Crystal record: Al2PAsO8 (Cmmm)

Al2PAsO8 was derived from Al2BiSbO8 (Cmmm) by replacing Bi by P, then replacing Sb by As.

Method
Our DFT code relaxed the cell in r2SCAN, with our DFT code's soft PAW datasets, plane waves to 500 eV, Gaussian smearing of 0.02 eV. That geometry also served for the hybrid HSE06 (VASP). A copy was also relaxed with PBEsol (our DFT code).

Computing times, on virtual CPUs of a shared AMD EPYC server
Method | k-points | One run
r2SCAN (our DFT code) | 6×6×5 | 31 s on 1 CPU
PBEsol (our DFT code) | 6×6×5 | 25 s on 1 CPU
TASK (VASP) | 6×6×5 | not given
r2SCAN+D3(BJ) (our DFT code) | 6×6×5 | 16 s on 1 CPU
HSE06 (VASP) | 3×3×3 | not given
M06-SX (VASP) | 3×3×3 | not given
RPA@r2SCAN (VASP) | n/a | not given
HSE06+BSE (VASP) | 9×9×7 | not given
One run is the wall time to compute the 12-atom cell from scratch, at fixed geometry with those k-points, plus any analysis of its bands, orbitals and charges, which differs between methods. The time of a method with +BSE in its name includes its semilocal bands and screening, but not the run whose gap it borrows. The RPA's time for a cell covers about twenty starts of its program, on the primitive cell and several k-meshes, which count as one run.

The formation energy's elemental references include orthorhombic P.

Structure
{"space_group": "Cmmm (No. 65)", "abc_angstrom": [5.89, 6.264, 5.517], "angles": [90, 90, 90], "sites": [["O", "4g", 0.2871, 0, 0], ["O", "4h", 0.301, 0, 0.5], ["O", "8n", 0, 0.1852, 0.2358], ["Al", "4l", 0, 0.5, 0.2438], ["As", "2d", 0, 0, 0.5], ["P", "2a", 0, 0, 0]]}

Al has 6 O at 1.84 to 1.97 Å; As has 6 O at 1.77 to 1.86 Å; P has 6 O at 1.69 to 1.74 Å.

Properties
Property | r2SCAN | HSE06 | PBEsol
Band gap (eV) | 2.69 | 3.96 | 1.81
Formation energy (eV/atom) | −2.352 | n/a | −2.246
Volume per atom (Å³) | 8.48 | n/a | 8.55
Mean static permittivity | 11.8 | n/a | 12.4
Bulk modulus (GPa) | n/a | n/a | 235
Harmonic-mean electron mass (m_e) | 0.392 | n/a | 0.368

In r2SCAN the gap is direct; the valence edge is mainly O p; the conduction edge is mainly As s, O p and O s. Excitons were added by the Bethe-Salpeter equation (HSE06+BSE, in VASP), on r2SCAN bands moved rigidly to the gap of HSE06. In tests, such excitons' binding energies lay 10 to 90% above those of published calculations. The ions are held still. In a polar crystal their screening weakens the real binding, at times severalfold if it is well under 1 eV. The equation's k-mesh and limited bands can put its refractive index 5% off, or 10% near the absorption edge. HSE06's gap is often 1 to 3 eV too narrow in a wide-gap crystal, and about 1 eV in a thin film, which puts the excitons too low by as much, and an index up to 15% too high. In HSE06+BSE, the lowest direct exciton's binding energy is 0.49 eV and the mean refractive index at 589 nm is 1.86. The binding energy counts from the smallest direct gap, and that exciton is dark or weak. The cohesive energies that follow leave out zero-point motion and spin-orbit coupling. Auxiliary-field quantum Monte Carlo (AFQMC, in our DFT code with VASP) gives a cohesive energy of 5.37 ± 0.07 eV/atom at the r2SCAN geometry, while PBEsol gives 5.73, r2SCAN gives 5.34, Hartree-Fock gives 3.15 and the RPA on Hartree-Fock's orbitals gives 4.93.

Stability
At 0 K, r2SCAN finds no imaginary vibration at the zone centre. The RPA's numerical error is about 5 meV per atom in a crystal with a clear gap and 15 in one without, or at times three times that, so it doesn't resolve smaller differences. In RPA@r2SCAN (VASP), at the r2SCAN geometry, this crystal's formation energy from the elements is −2.430 eV/atom.